Relaxed structures: In2Al3PSb4

One point defect at a time was put into In2Al3PSb4: Al vacancy (site 2 of 3); P-on-Sb antisite (site 1 of 4). The perfect cell has 50 atoms. Its lattice was held, and the atoms relaxed.

In2Al3PSb4 (Imm2), relaxed in r2SCAN:
{"group": "Imm2", "cell": {"a": 4.369, "b": 4.37, "c": 30.93}, "sites": [["Al", "2a", 0, 0, 0.2093], ["Al", "2a", 0, 0, 0.3868], ["Al", "2a", 0, 0, 0.8085], ["In", "2a", 0, 0, 0.6036], ["In", "2a", 0, 0, 0.9918], ["P", "2b", 0, 0.5, 0.8476], ["Sb", "2b", 0, 0.5, 0.0477], ["Sb", "2b", 0, 0.5, 0.259], ["Sb", "2b", 0, 0.5, 0.4357], ["Sb", "2b", 0, 0.5, 0.66]]}

In2Al3PSb4 (Imm2), relaxed in PBEsol:
{"group": "Imm2", "cell": {"a": 4.358, "b": 4.359, "c": 30.69}, "sites": [["Al", "2a", 0, 0, 0.2094], ["Al", "2a", 0, 0, 0.3865], ["Al", "2a", 0, 0, 0.8089], ["In", "2a", 0, 0, 0.6035], ["In", "2a", 0, 0, 0.9917], ["P", "2b", 0, 0.5, 0.8477], ["Sb", "2b", 0, 0.5, 0.0476], ["Sb", "2b", 0, 0.5, 0.2593], ["Sb", "2b", 0, 0.5, 0.4356], ["Sb", "2b", 0, 0.5, 0.6599]]}

A neutral Al vacancy (site 2 of 3) in In2Al3PSb4 (Imm2), 50-atom cell, spin-polarized, relaxed in r2SCAN:
49
Lattice="-4.3697 -8.7389 0 8.7393 -4.3695 0 -2.1848 6.5542 15.4649" pbc="T T T"
Sb -2.185 -8.739 1.426
Sb 2.183 -8.72 1.474
Sb -2.168 -4.363 1.495
Sb 2.168 -4.375 1.495
Sb 6.556 -4.388 1.474
In -2.17 -6.579 3.195
In 2.197 -6.553 3.245
In -2.197 -2.186 3.245
In 2.17 -2.16 3.195
In 6.555 -2.185 3.188
Sb -4.362 -6.545 4.933
Sb 4.362 -2.194 4.933
Sb 0.001 -6.592 4.979
Sb 4.37 -6.554 5.025
Sb -0.001 -2.147 4.979
Al -4.389 -4.409 6.539
Al 0 -4.369 6.466
Al 4.389 -4.33 6.539
Al 4.4 -0.058 6.534
Al -0.03 0.058 6.534
Sb -2.164 -4.351 8.017
Sb 2.164 -4.387 8.017
Sb 2.185 0 8.016
Sb 2.192 -8.919 8.105
Sb -2.192 0.18 8.105
Al 2.225 -6.627 9.521
Al -2.225 -2.112 9.521
Al 2.034 -2.186 9.585
Al 2.335 2.186 9.585
P -4.37 -2.185 10.741
P 4.098 -2.191 10.727
P 0.271 2.191 10.727
P 0.103 -6.568 10.765
P -0.103 -2.171 10.765
Al -4.33 -4.421 11.878
Al 4.33 -4.318 11.878
Al 4.353 -0.066 11.893
Al 0.016 0.066 11.893
Al 0 -4.369 11.955
Sb -2.2 0.046 13.399
Sb -2.17 4.324 13.399
Sb -2.183 -4.37 13.484
Sb 2.183 -4.369 13.484
Sb 2.185 0 13.47
In 2.167 -6.603 15.15
In 2.198 -2.18 15.209
In -2.167 -2.136 15.15
In -2.185 2.185 15.186
In 2.172 2.18 15.209

A neutral Al vacancy (site 2 of 3) in In2Al3PSb4 (Imm2), 50-atom cell, spin-polarized, relaxed in PBEsol:
49
Lattice="-4.359 -8.717 0 8.7181 -4.3585 0 -2.1795 6.5377 15.3448" pbc="T T T"
Sb -2.18 -8.717 1.406
Sb 2.183 -8.693 1.46
Sb -2.161 -4.356 1.489
Sb 2.161 -4.361 1.489
Sb 6.535 -4.382 1.46
In -2.161 -6.572 3.181
In 2.199 -6.533 3.232
In -2.199 -2.184 3.232
In 6.539 -2.179 3.163
In 2.161 -2.145 3.181
Sb -4.355 -6.529 4.903
Sb 4.355 -2.188 4.903
Sb 0.008 -6.593 4.953
Sb 4.359 -6.538 5.015
Sb -0.008 -2.124 4.953
Al 0 -4.358 6.413
Al -4.421 -4.404 6.526
Al 4.421 -4.313 6.526
Al 4.435 -0.069 6.524
Al -0.076 0.069 6.524
Sb 2.18 0 7.944
Sb 2.166 -4.388 7.955
Sb -2.166 -4.329 7.955
Sb 2.189 -9.056 8.153
Sb -2.189 0.339 8.153
Al 2.223 -6.653 9.417
Al -2.223 -2.064 9.417
Al 2.025 -2.182 9.509
Al 2.334 2.182 9.509
P -4.359 -2.179 10.633
P 4.118 -2.185 10.599
P 0.241 2.185 10.599
P 0.113 -6.556 10.667
P -0.113 -2.161 10.667
Al -4.322 -4.406 11.753
Al 0 -4.358 11.834
Al 4.322 -4.311 11.753
Al 4.349 -0.066 11.773
Al 0.01 0.066 11.773
Sb -2.197 0.043 13.284
Sb 2.18 0 13.344
Sb -2.162 4.315 13.284
Sb -2.18 -4.366 13.361
Sb 2.18 -4.351 13.361
In 2.156 -6.582 15.022
In -2.156 -2.135 15.022
In 2.198 -2.172 15.082
In -2.18 2.179 15.063
In 2.161 2.172 15.082

A neutral P-on-Sb antisite (site 1 of 4) in In2Al3PSb4 (Imm2), 50-atom cell, relaxed in r2SCAN:
50
Lattice="-4.3697 -8.7389 0 8.7393 -4.3695 0 -2.1848 6.5542 15.4649" pbc="T T T"
Sb -2.131 -8.758 1.492
P 2.185 -8.739 1.473
Sb 2.164 -4.422 1.461
Sb -2.239 -4.35 1.492
Sb 6.575 -4.316 1.461
In 2.189 -10.767 3.067
In 2.181 -6.711 3.067
In -2.185 -6.554 3.214
In 2.186 -2.23 3.204
In -2.186 -2.139 3.204
Sb 0.039 -6.579 4.903
Sb 4.33 -6.571 4.895
Sb -4.409 -6.53 4.903
Sb 0 -2.185 4.944
Sb 4.409 -2.168 4.895
Al 0.015 -4.387 6.448
Al 4.37 -4.369 6.422
Al -0.015 0.017 6.448
Al -4.366 -4.365 6.458
Al 4.366 -0.005 6.458
Sb 2.185 -8.739 8.005
Sb -2.177 -4.375 7.995
Sb 2.195 -4.366 7.995
Sb -2.195 -0.003 7.995
Sb 2.177 0.006 7.995
Al 2.183 -6.555 9.543
Al -2.182 -2.185 9.538
Al 2.182 -2.184 9.538
Al -2.183 2.185 9.543
Al 2.185 2.185 9.542
P -0.008 -6.561 10.766
P -4.375 -2.176 10.766
P 0 -2.185 10.759
P 4.375 -2.193 10.766
P 0.008 2.192 10.766
Al -4.357 -4.353 11.99
Al 0 -4.375 11.982
Al 4.37 -4.369 12.011
Al 0 0.005 11.982
Al 4.357 -0.016 11.99
Sb -2.166 -4.332 13.523
Sb 2.169 -4.333 13.527
Sb -2.169 -0.037 13.527
Sb 2.166 -0.037 13.523
Sb -2.185 4.369 13.484
In 2.232 -6.552 15.214
In -2.232 2.183 15.214
In 2.185 2.185 15.205
In -2.029 -2.187 15.347
In 2.029 -2.182 15.347

A neutral P-on-Sb antisite (site 1 of 4) in In2Al3PSb4 (Imm2), 50-atom cell, relaxed in PBEsol:
50
Lattice="-4.359 -8.717 0 8.7181 -4.3585 0 -2.1795 6.5377 15.3448" pbc="T T T"
Sb 2.159 -4.409 1.445
Sb 6.559 -4.308 1.445
Sb -2.128 -8.736 1.479
P 2.18 -8.717 1.458
Sb -2.231 -4.339 1.479
In 2.183 -10.739 3.035
In 2.176 -6.695 3.035
In -2.18 -6.538 3.19
In 2.181 -2.225 3.179
In -2.181 -2.134 3.179
Sb 0.043 -6.563 4.86
Sb 4.316 -6.555 4.852
Sb -4.402 -6.512 4.86
Sb 0 -2.179 4.904
Sb 4.402 -2.162 4.852
Al -4.356 -4.353 6.41
Al 0.016 -4.378 6.4
Al 4.359 -4.359 6.372
Al -0.016 0.019 6.4
Al 4.356 -0.005 6.41
Sb 2.18 -8.717 7.949
Sb -2.171 -4.364 7.939
Sb 2.191 -4.355 7.94
Sb -2.191 -0.003 7.94
Sb 2.171 0.006 7.939
Al 2.177 -6.538 9.48
Al -2.177 -2.18 9.476
Al 2.177 -2.179 9.476
Al -2.177 2.18 9.48
Al 2.18 2.179 9.478
P -0.008 -6.545 10.686
P -4.365 -2.17 10.685
P 0 -2.179 10.679
P 4.365 -2.189 10.685
P 0.008 2.187 10.686
Al 0 -4.364 11.882
Al 4.359 -4.358 11.913
Al -4.345 -4.342 11.889
Al 0 0.005 11.882
Al 4.345 -0.016 11.889
Sb -2.161 -4.318 13.417
Sb 2.163 -4.319 13.421
Sb -2.163 -0.04 13.421
Sb 2.161 -0.041 13.417
Sb -2.18 4.359 13.374
In 2.226 -6.536 15.09
In -2.226 2.177 15.09
In 2.18 2.179 15.081
In -2.024 -2.181 15.228
In 2.024 -2.177 15.228
